Relaxed structures: Ti2C

The amount of B in Ti2C was varied, by putting it in place of one C atom in cells of 48 and 12 atoms. In each cell the atoms and the lattice relaxed.

Ti2C (Fd-3m), relaxed in PBEsol (our DFT code):
{"group": "Fd-3m", "origin": 2, "cell": {"a": 8.549}, "sites": [["C", "16c", 0, 0, 0], ["Ti", "32e", 0.0059, 0.0059, 0.2441]]}

Ti2C (Fd-3m), relaxed in OFR2 (VASP):
{"group": "Fd-3m", "origin": 2, "cell": {"a": 8.587}, "sites": [["C", "16d", 0, 0, 0.5], ["Ti", "32e", 0.0056, 0.0056, 0.7444]]}

Ti2C (Fd-3m), relaxed in HSE06 (our DFT code):
{"group": "Fd-3m", "origin": 2, "cell": {"a": 8.575}, "sites": [["C", "16d", 0, 0, 0.5], ["Ti", "32e", 0.0067, 0.0067, 0.7433]]}

B substituting for C in Ti2C (Fd-3m), 6.25% B, relaxed in PBEsol (our DFT code):
{"group": "C2/m", "cell": {"a": 12.117, "b": 12.096, "c": 10.481, "beta": 125.18}, "sites": [["B", "2c", 0, 0, 0.5], ["C", "2d", 0, 0.5, 0.5], ["C", "4e", 0.25, 0.25, 0], ["C", "4g", 0, 0.2495, 0], ["C", "4i", 0.2484, 0.5, 0.4989], ["C", "8j", 0.2483, 0.375, 0.2487], ["C", "8j", 0.2499, 0.375, 0.7497], ["Ti", "4i", 0.1282, 0.5, 0.7441], ["Ti", "4i", 0.1317, 0, 0.75], ["Ti", "4i", 0.1329, 0.5, 0.2552], ["Ti", "4i", 0.1344, 0, 0.2575], ["Ti", "8j", 0.1274, 0.2498, 0.2434], ["Ti", "8j", 0.1274, 0.381, 0.5057], ["Ti", "8j", 0.1274, 0.3688, 0.0053], ["Ti", "8j", 0.1283, 0.1308, 0.0065], ["Ti", "8j", 0.132, 0.1217, 0.5071], ["Ti", "8j", 0.1344, 0.2492, 0.7559]]}

B substituting for C in Ti2C (Fd-3m), 6.25% B, relaxed in r2SCAN (our DFT code):
{"group": "C2/m", "cell": {"a": 12.22, "b": 12.2, "c": 10.569, "beta": 125.19}, "sites": [["B", "2c", 0, 0, 0.5], ["C", "2d", 0, 0.5, 0.5], ["C", "4e", 0.25, 0.25, 0], ["C", "4g", 0, 0.2495, 0], ["C", "4i", 0.2483, 0.5, 0.4989], ["C", "8j", 0.2482, 0.3749, 0.2486], ["C", "8j", 0.2499, 0.375, 0.7498], ["Ti", "4i", 0.1285, 0.5, 0.7438], ["Ti", "4i", 0.1319, 0, 0.7493], ["Ti", "4i", 0.1335, 0.5, 0.2555], ["Ti", "4i", 0.135, 0, 0.2578], ["Ti", "8j", 0.1276, 0.2498, 0.243], ["Ti", "8j", 0.1276, 0.3815, 0.5061], ["Ti", "8j", 0.1276, 0.3684, 0.0057], ["Ti", "8j", 0.1285, 0.1313, 0.0069], ["Ti", "8j", 0.1321, 0.121, 0.5076], ["Ti", "8j", 0.1351, 0.2492, 0.7563]]}

B substituting for C in Ti2C (Fd-3m), 6.25% B, relaxed in HSE06 (our DFT code):
{"group": "C2/m", "cell": {"a": 12.157, "b": 12.137, "c": 10.513, "beta": 125.19}, "sites": [["B", "2c", 0, 0, 0.5], ["C", "2d", 0, 0.5, 0.5], ["C", "4e", 0.25, 0.25, 0], ["C", "4g", 0, 0.2495, 0], ["C", "4i", 0.2484, 0.5, 0.4988], ["C", "8j", 0.2482, 0.3751, 0.2487], ["C", "8j", 0.2499, 0.375, 0.7498], ["Ti", "4i", 0.1286, 0.5, 0.7434], ["Ti", "4i", 0.132, 0, 0.749], ["Ti", "4i", 0.1338, 0.5, 0.2557], ["Ti", "4i", 0.1355, 0, 0.2582], ["Ti", "8j", 0.1277, 0.368, 0.0061], ["Ti", "8j", 0.1278, 0.3819, 0.5065], ["Ti", "8j", 0.1278, 0.2498, 0.2426], ["Ti", "8j", 0.1286, 0.1317, 0.0071], ["Ti", "8j", 0.1322, 0.1207, 0.5078], ["Ti", "8j", 0.1356, 0.2492, 0.7567]]}

B substituting for C in Ti2C (Fd-3m), 25% B, relaxed in PBEsol (our DFT code):
{"group": "R-3m", "cell": {"a": 6.066, "c": 15.019}, "sites": [["B", "3b", 0, 0, 0.5], ["C", "9e", 0, 0.5, 0], ["Ti", "6c", 0, 0, 0.2564], ["Ti", "18h", 0.0103, 0.5051, 0.2542]]}

B substituting for C in Ti2C (Fd-3m), 25% B, relaxed in OFR2 (VASP):
{"group": "R-3m", "cell": {"a": 6.095, "c": 15.082}, "sites": [["B", "3a", 0, 0, 0], ["C", "9d", 0, 0.5, 0.5], ["Ti", "6c", 0, 0, 0.2438], ["Ti", "18h", 0.0103, 0.5051, 0.7541]]}

B substituting for C in Ti2C (Fd-3m), 25% B, relaxed in HSE06 (our DFT code):
{"group": "R-3m", "cell": {"a": 6.087, "c": 15.073}, "sites": [["B", "3a", 0, 0, 0], ["C", "9d", 0, 0.5, 0.5], ["Ti", "6c", 0, 0, 0.2429], ["Ti", "18h", 0.0131, 0.5065, 0.7545]]}
